Relaxed structures: MgTaPt2

In MgTaPt2, every Ta atom was replaced by Ti, Nb or W. Each began in the structure of MgTaPt2, and the atoms and the lattice relaxed within its symmetry.

MgTaPt2 (P4/mmm), relaxed in LDA (VASP):
{"group": "P4/mmm", "cell": {"a": 2.841, "c": 7.608}, "sites": [["Mg", "1a", 0, 0, 0], ["Pt", "2h", 0.5, 0.5, 0.2474], ["Ta", "1b", 0, 0, 0.5]]}

MgTaPt2 (P4/mmm), relaxed in r2SCAN+D3(BJ)-ATM (our DFT code):
{"group": "P4/mmm", "cell": {"a": 2.867, "c": 7.637}, "sites": [["Mg", "1a", 0, 0, 0], ["Pt", "2h", 0.5, 0.5, 0.2466], ["Ta", "1b", 0, 0, 0.5]]}

MgTaPt2 (P4/mmm), relaxed in SCAN+rVV10 (VASP):
{"group": "P4/mmm", "cell": {"a": 2.83, "c": 7.599}, "sites": [["Mg", "1a", 0, 0, 0], ["Pt", "2h", 0.5, 0.5, 0.2464], ["Ta", "1b", 0, 0, 0.5]]}

MgTiPt2 (P4/mmm), spin-polarized, relaxed in PBEsol (our DFT code):
{"group": "P4/mmm", "cell": {"a": 2.873, "c": 7.382}, "sites": [["Mg", "1a", 0, 0, 0], ["Pt", "2h", 0.5, 0.5, 0.2572], ["Ti", "1b", 0, 0, 0.5]]}

MgTiPt2 (P4/mmm), spin-polarized, relaxed in LDA (VASP):
{"group": "P4/mmm", "cell": {"a": 2.85, "c": 7.327}, "sites": [["Mg", "1a", 0, 0, 0], ["Pt", "2h", 0.5, 0.5, 0.2562], ["Ti", "1b", 0, 0, 0.5]]}

MgTiPt2 (P4/mmm), spin-polarized, relaxed in r2SCAN+D3(BJ)-ATM (our DFT code):
{"group": "P4/mmm", "cell": {"a": 2.886, "c": 7.357}, "sites": [["Mg", "1a", 0, 0, 0], ["Pt", "2h", 0.5, 0.5, 0.254], ["Ti", "1b", 0, 0, 0.5]]}

MgTiPt2 (P4/mmm), spin-polarized, relaxed in SCAN+rVV10 (VASP):
{"group": "P4/mmm", "cell": {"a": 2.849, "c": 7.324}, "sites": [["Mg", "1a", 0, 0, 0], ["Pt", "2h", 0.5, 0.5, 0.253], ["Ti", "1b", 0, 0, 0.5]]}

MgNbPt2 (P4/mmm), relaxed in LDA (VASP):
{"group": "P4/mmm", "cell": {"a": 2.843, "c": 7.584}, "sites": [["Mg", "1a", 0, 0, 0], ["Nb", "1b", 0, 0, 0.5], ["Pt", "2h", 0.5, 0.5, 0.2466]]}

MgNbPt2 (P4/mmm), relaxed in r2SCAN+D3(BJ)-ATM (our DFT code):
{"group": "P4/mmm", "cell": {"a": 2.872, "c": 7.611}, "sites": [["Mg", "1a", 0, 0, 0], ["Nb", "1b", 0, 0, 0.5], ["Pt", "2h", 0.5, 0.5, 0.2447]]}

MgWPt2 (P4/mmm), relaxed in LDA (VASP):
{"group": "P4/mmm", "cell": {"a": 2.776, "c": 7.802}, "sites": [["Mg", "1a", 0, 0, 0], ["Pt", "2h", 0.5, 0.5, 0.2555], ["W", "1b", 0, 0, 0.5]]}

MgWPt2 (P4/mmm), relaxed in r2SCAN+D3(BJ)-ATM (our DFT code):
{"group": "P4/mmm", "cell": {"a": 2.795, "c": 7.844}, "sites": [["Mg", "1a", 0, 0, 0], ["Pt", "2h", 0.5, 0.5, 0.2552], ["W", "1b", 0, 0, 0.5]]}

MgWPt2 (P4/mmm), relaxed in SCAN+rVV10 (VASP):
{"group": "P4/mmm", "cell": {"a": 2.76, "c": 7.807}, "sites": [["Mg", "1a", 0, 0, 0], ["Pt", "2h", 0.5, 0.5, 0.2555], ["W", "1b", 0, 0, 0.5]]}
